Tetragonal SnAs2Te4 from first principles

SnAs2Te4 was derived from SnSb2Se4 (I-4m2; itself made from GeSb2Te4 by substitution) by replacing Se by Te, then replacing Sb by As.

We optimised the atoms and lattice with plane-wave r2SCAN in VASP, keeping the symmetry. For comparison we relaxed it with PBEsol (VASP) and the machine-learned potential PET-OMAD-S.

Computing times, on virtual CPUs of a shared Intel Xeon server
Method | k-points | One run
r2SCAN (VASP) | 8×8×8 | 4.2 min on 2 CPUs
PBEsol (VASP) | 8×8×8 | 2.9 min on 1 CPU
PET-OMAD-S | n/a | under 1 s on 1 CPU
One run is the wall time to compute the 7-atom cell from scratch, at fixed geometry with those k-points, plus any analysis of its bands, orbitals and charges, which differs between methods.

A machine-learned potential finds that this structure, once disturbed, distorts and gains at least 46 meV per atom. The density of states is a broadened average over interpolated bands, and can be 20% or more from the value at the Fermi level itself.

The crystal is tetragonal (I-4m2). Its primitive cell in extended XYZ format, in Å:
7
Lattice="-2.9749 2.9749 5.941 2.9749 -2.9749 5.941 2.9749 2.9749 -5.941" pbc="T T T"
Te 2.975 0 5.862
Te 0 0 3.049
Te 2.975 0 0.079
Te 0 0 8.833
Sn 0 0 0
As 0 0 5.941
As 2.975 0 2.97

Property | Method and value
Formation energy (eV/atom) | r2SCAN gives 0.071, PBEsol gives 0.041, PET-OMAD-S gives 0.027
Volume per atom (Å³) | r2SCAN gives 30.04, PBEsol gives 29.12, PET-OMAD-S gives 28.94
Density of states at E_F (states/eV per atom) | r2SCAN gives 0.56, PBEsol gives 0.59

It has no band gap in r2SCAN, and the states at the Fermi level are mainly Te p and As p.

At 0 K, PET-OMAD-S finds it unstable, with imaginary vibration at the zone centre (down to 106i cm⁻¹). In r2SCAN it is unstable against its elements.